Relaxed structures: Ru4Ir3

Hydrostatic pressure was applied to Ru4Ir3. The atoms and the lattice relaxed at each pressure.

Ru4Ir3 (P3m1), at 3 GPa, relaxed in PBEsol (VASP):
{"group": "P3m1", "cell": {"a": 2.7, "c": 30.038}, "sites": [["Ir", "1a", 0, 0, 0.2482], ["Ir", "1a", 0, 0, 0.3905], ["Ir", "1a", 0, 0, 0.5384], ["Ir", "1a", 0, 0, 0.9644], ["Ir", "1c", "2/3", "1/3", 0.4645], ["Ir", "1c", "2/3", "1/3", 0.7511], ["Ru", "1a", 0, 0, 0.1063], ["Ru", "1a", 0, 0, 0.6788], ["Ru", "1a", 0, 0, 0.8233], ["Ru", "1c", "2/3", "1/3", 0.0368], ["Ru", "1c", "2/3", "1/3", 0.176], ["Ru", "1c", "2/3", "1/3", 0.3197], ["Ru", "1c", "2/3", "1/3", 0.6098], ["Ru", "1c", "2/3", "1/3", 0.8923]]}

Ru4Ir3 (P3m1), at 6 GPa, relaxed in PBEsol (VASP):
{"group": "P3m1", "cell": {"a": 2.693, "c": 29.966}, "sites": [["Ir", "1a", 0, 0, 0.2482], ["Ir", "1a", 0, 0, 0.3905], ["Ir", "1a", 0, 0, 0.5384], ["Ir", "1a", 0, 0, 0.9644], ["Ir", "1c", "2/3", "1/3", 0.4645], ["Ir", "1c", "2/3", "1/3", 0.7511], ["Ru", "1a", 0, 0, 0.1062], ["Ru", "1a", 0, 0, 0.6788], ["Ru", "1a", 0, 0, 0.8233], ["Ru", "1c", "2/3", "1/3", 0.0367], ["Ru", "1c", "2/3", "1/3", 0.176], ["Ru", "1c", "2/3", "1/3", 0.3197], ["Ru", "1c", "2/3", "1/3", 0.6099], ["Ru", "1c", "2/3", "1/3", 0.8923]]}

Ru4Ir3 (P3m1), at 12 GPa, relaxed in PBEsol (VASP):
{"group": "P3m1", "cell": {"a": 2.679, "c": 29.83}, "sites": [["Ir", "1a", 0, 0, 0.2481], ["Ir", "1a", 0, 0, 0.3905], ["Ir", "1a", 0, 0, 0.5384], ["Ir", "1a", 0, 0, 0.9644], ["Ir", "1c", "2/3", "1/3", 0.4645], ["Ir", "1c", "2/3", "1/3", 0.7512], ["Ru", "1a", 0, 0, 0.1062], ["Ru", "1a", 0, 0, 0.6789], ["Ru", "1a", 0, 0, 0.8233], ["Ru", "1c", "2/3", "1/3", 0.0367], ["Ru", "1c", "2/3", "1/3", 0.1759], ["Ru", "1c", "2/3", "1/3", 0.3196], ["Ru", "1c", "2/3", "1/3", 0.6099], ["Ru", "1c", "2/3", "1/3", 0.8923]]}
